Relaxed structures: Zr5Sn3O

Shear strain was applied to Zr5Sn3O between [0001] and [1-100]. The strain is the decrease of the right angle between them, in hundredths of a radian. Indices refer to the conventional cell of the ordered crystal (P63/mcm). Only the atoms relaxed in the strained cells.

Zr5Sn3O (P63/mcm), relaxed in r2SCAN (VASP):
{"group": "P6_3/mcm", "cell": {"a": 8.446, "c": 5.761}, "sites": [["O", "2b", 0, 0, 0], ["Sn", "6g", 0, 0.4024, 0.75], ["Zr", "4d", "1/3", "2/3", 0], ["Zr", "6g", 0, 0.2302, 0.25]]}

Zr5Sn3O (P63/mcm), relaxed in LDA (VASP):
{"group": "P6_3/mcm", "cell": {"a": 8.315, "c": 5.664}, "sites": [["O", "2b", 0, 0, 0], ["Sn", "6g", 0, 0.4031, 0.75], ["Zr", "4d", "1/3", "2/3", 0], ["Zr", "6g", 0, 0.2272, 0.25]]}

Zr5Sn3O (P63/mcm), +2.25% shear strain between [0001] and [1-100], relaxed in r2SCAN (VASP):
{"group": "C2/c", "cell": {"a": 14.63, "b": 8.446, "c": 5.762, "beta": 91.29}, "sites": [["O", "4a", 0, 0, 0], ["Sn", "4e", 0, 0.4023, 0.75], ["Sn", "8f", 0.2011, 0.2012, 0.2452], ["Zr", "4e", 0, 0.2303, 0.25], ["Zr", "8f", 0.1152, 0.1152, 0.7417], ["Zr", "8f", 0.1667, 0.4983, 0.5]]}

Zr5Sn3O (P63/mcm), +2.25% shear strain between [0001] and [1-100], relaxed in LDA (VASP):
{"group": "C2/c", "cell": {"a": 14.402, "b": 8.315, "c": 5.664, "beta": 91.29}, "sites": [["O", "4a", 0, 0, 0], ["Sn", "4e", 0, 0.4031, 0.75], ["Sn", "8f", 0.2015, 0.2015, 0.2462], ["Zr", "4e", 0, 0.2271, 0.25], ["Zr", "8f", 0.1137, 0.1138, 0.7441], ["Zr", "8f", 0.1667, 0.4987, 0.5]]}

Zr5Sn3O (P63/mcm), +4.5% shear strain between [0001] and [1-100], relaxed in r2SCAN (VASP):
{"group": "C2/c", "cell": {"a": 14.633, "b": 8.446, "c": 5.763, "beta": 92.58}, "sites": [["O", "4a", 0, 0, 0], ["Sn", "4e", 0, 0.4021, 0.75], ["Sn", "8f", 0.201, 0.2012, 0.2413], ["Zr", "4e", 0, 0.2302, 0.25], ["Zr", "8f", 0.1154, 0.1154, 0.7352], ["Zr", "8f", 0.1668, 0.497, 0.5]]}

Zr5Sn3O (P63/mcm), +4.5% shear strain between [0001] and [1-100], relaxed in LDA (VASP):
{"group": "C2/c", "cell": {"a": 14.405, "b": 8.315, "c": 5.665, "beta": 92.58}, "sites": [["O", "4a", 0, 0, 0], ["Sn", "4e", 0, 0.403, 0.75], ["Sn", "8f", 0.2013, 0.2015, 0.2428], ["Zr", "4e", 0, 0.227, 0.25], ["Zr", "8f", 0.114, 0.1143, 0.7391], ["Zr", "8f", 0.1668, 0.4977, 0.5]]}

Zr5Sn3O (P63/mcm), +6.75% shear strain between [0001] and [1-100], relaxed in r2SCAN (VASP):
{"group": "C2/c", "cell": {"a": 14.638, "b": 8.446, "c": 5.765, "beta": 93.87}, "sites": [["O", "4a", 0, 0, 0], ["Sn", "4e", 0, 0.4018, 0.75], ["Sn", "8f", 0.2007, 0.2013, 0.2382], ["Zr", "4e", 0, 0.2301, 0.25], ["Zr", "8f", 0.1157, 0.1159, 0.7302], ["Zr", "8f", 0.167, 0.4961, 0.4998]]}

Zr5Sn3O (P63/mcm), +6.75% shear strain between [0001] and [1-100], relaxed in LDA (VASP):
{"group": "C2/c", "cell": {"a": 14.409, "b": 8.315, "c": 5.667, "beta": 93.87}, "sites": [["O", "4a", 0, 0, 0], ["Sn", "4e", 0, 0.4028, 0.75], ["Sn", "8f", 0.2009, 0.2015, 0.2397], ["Zr", "4e", 0, 0.227, 0.25], ["Zr", "8f", 0.1144, 0.115, 0.7348], ["Zr", "8f", 0.1671, 0.4969, 0.4999]]}
